Relaxed structures: TiTaC

In TiTaC, every Ti atom was replaced by V or Zr. Each began in the structure of TiTaC, and the atoms and the lattice relaxed within its symmetry.

TiTaC (R3m), relaxed in LDA (VASP):
{"group": "R3m", "cell": {"a": 3.068, "c": 14.363}, "sites": [["C", "3a", 0, 0, 0.5029], ["Ta", "3a", 0, 0, 0.7513], ["Ti", "3a", 0, 0, 0.2458]]}

TiTaC (R3m), relaxed in HSE06 (our DFT code):
{"group": "R3m", "cell": {"a": 3.092, "c": 14.558}, "sites": [["C", "3a", 0, 0, 0.4968], ["Ta", "3a", 0, 0, 0.2478], ["Ti", "3a", 0, 0, 0.7554]]}

VTaC (R3m), unstable to distortion according to a learned potential, relaxed in PBEsol (our DFT code):
{"group": "R3m", "cell": {"a": 3.028, "c": 13.915}, "sites": [["C", "3a", 0, 0, 0.5069], ["Ta", "3a", 0, 0, 0.7486], ["V", "3a", 0, 0, 0.2445]]}

VTaC (R3m), unstable to distortion according to a learned potential, relaxed in LDA (VASP):
{"group": "R3m", "cell": {"a": 3.014, "c": 13.813}, "sites": [["C", "3a", 0, 0, 0.5072], ["Ta", "3a", 0, 0, 0.7482], ["V", "3a", 0, 0, 0.2447]]}

VTaC (R3m), unstable to distortion according to a learned potential, relaxed in HSE06 (our DFT code):
{"group": "R3m", "cell": {"a": 3.03, "c": 13.961}, "sites": [["C", "3a", 0, 0, 0.4924], ["Ta", "3a", 0, 0, 0.2512], ["V", "3a", 0, 0, 0.7564]]}

ZrTaC (R3m), relaxed in r2SCAN (our DFT code):
{"group": "R3m", "cell": {"a": 3.222, "c": 15.434}, "sites": [["C", "3a", 0, 0, 0.5053], ["Ta", "3a", 0, 0, 0.2441], ["Zr", "3a", 0, 0, 0.7506]]}

ZrTaC (R3m), relaxed in PBEsol (our DFT code):
{"group": "R3m", "cell": {"a": 3.196, "c": 15.316}, "sites": [["C", "3a", 0, 0, 0.5046], ["Ta", "3a", 0, 0, 0.2447], ["Zr", "3a", 0, 0, 0.7508]]}

ZrTaC (R3m), relaxed in LDA (VASP):
{"group": "R3m", "cell": {"a": 3.181, "c": 15.23}, "sites": [["C", "3a", 0, 0, 0.4954], ["Ta", "3a", 0, 0, 0.7551], ["Zr", "3a", 0, 0, 0.2495]]}

ZrTaC (R3m), relaxed in HSE06 (our DFT code):
{"group": "R3m", "cell": {"a": 3.214, "c": 15.391}, "sites": [["C", "3a", 0, 0, 0.5048], ["Ta", "3a", 0, 0, 0.2438], ["Zr", "3a", 0, 0, 0.7514]]}

ZrTaC (R3m), held on the lattice of TiTaC, relaxed in r2SCAN (our DFT code):
{"group": "R3m", "cell": {"a": 3.101, "c": 14.612}, "sites": [["C", "3a", 0, 0, 0.5045], ["Ta", "3a", 0, 0, 0.2476], ["Zr", "3a", 0, 0, 0.7479]]}

ZrTaC (R3m), held on the lattice of TiTaC, relaxed in PBEsol (our DFT code):
{"group": "R3m", "cell": {"a": 3.084, "c": 14.477}, "sites": [["C", "3a", 0, 0, 0.496], ["Ta", "3a", 0, 0, 0.752], ["Zr", "3a", 0, 0, 0.2521]]}

ZrTaC (R3m), held on the lattice of TiTaC, relaxed in LDA (VASP):
{"group": "R3m", "cell": {"a": 3.068, "c": 14.363}, "sites": [["C", "3a", 0, 0, 0.496], ["Ta", "3a", 0, 0, 0.7516], ["Zr", "3a", 0, 0, 0.2524]]}

ZrTaC (R3m), held on the lattice of TiTaC, relaxed in HSE06 (our DFT code):
{"group": "R3m", "cell": {"a": 3.092, "c": 14.557}, "sites": [["C", "3a", 0, 0, 0.4959], ["Ta", "3a", 0, 0, 0.7527], ["Zr", "3a", 0, 0, 0.2514]]}
